Relaxed structures: Li2TaNbO6

Biaxial strain was applied to Li2TaNbO6 in the (10-10) plane. Positive strain is tensile. The atoms and the rest of the lattice relaxed, so that the only stress is the imposed one.

Li2TaNbO6 (R3), +0.75% biaxial strain in the (10-10) plane, relaxed in PBEsol (VASP):
10
Lattice="-4.7593 -2.6206 1.4812 -4.7593 2.6194 1.4793 -4.7731 0.0011 -3.0038" pbc="T T T"
O -8.268 -0.908 -1.718
O -6.06 1.04 -1.648
O -6.046 -1.958 -0.098
Ta -12.195 0.002 -0.043
Li -9.148 0.002 -0.017
Li -5.075 0.004 -0.021
Nb -2.096 -0.004 -0.001
O -8.269 1.953 0.057
O -8.256 -1.041 1.6
O -6.045 0.911 1.673

Li2TaNbO6 (R3), +1.5% biaxial strain in the (10-10) plane, relaxed in PBEsol (VASP):
10
Lattice="-4.7884 -2.6409 1.4558 -4.7884 2.6381 1.451 -4.8213 0.0028 -3.0105" pbc="T T T"
O -8.329 -0.921 -1.733
O -6.125 1.048 -1.672
O -6.092 -1.99 -0.13
Ta -12.282 0.004 -0.1
Li -5.109 0.013 -0.054
Li -9.214 0.003 -0.041
Nb -2.117 -0.008 -0.005
O -8.33 1.981 0.027
O -8.301 -1.051 1.562
O -6.092 0.921 1.627

Li2TaNbO6 (R3), +2.25% biaxial strain in the (10-10) plane, relaxed in PBEsol (VASP):
10
Lattice="-4.8164 -2.6615 1.4266 -4.8164 2.6566 1.418 -4.872 0.0049 -3.0221" pbc="T T T"
O -8.39 -0.935 -1.753
O -6.192 1.054 -1.704
O -6.139 -2.025 -0.169
Ta -12.368 0.005 -0.167
Li -9.277 0.006 -0.072
Li -5.146 0.034 -0.094
Nb -2.139 -0.015 -0.012
O -8.393 2.009 -0.008
O -8.345 -1.061 1.519
O -6.137 0.929 1.572

Li2TaNbO6 (R3), +2.25% biaxial strain in the (10-10) plane, other dimensions held, relaxed in PBEsol (VASP):
10
Lattice="-4.8348 -2.659 1.5014 -4.8348 2.659 1.5014 -4.8348 0 -3.0028" pbc="T T T"
O -8.371 -0.942 -1.714
O -6.165 1.059 -1.646
O -6.15 -2.021 -0.069
Ta -12.368 0.002 -0.011
Li -9.28 -0.005 0.011
Li -5.139 0.028 -0.013
Nb -2.138 -0.009 0.012
O -8.383 2.01 0.073
O -8.371 -1.062 1.642
O -6.158 0.94 1.715
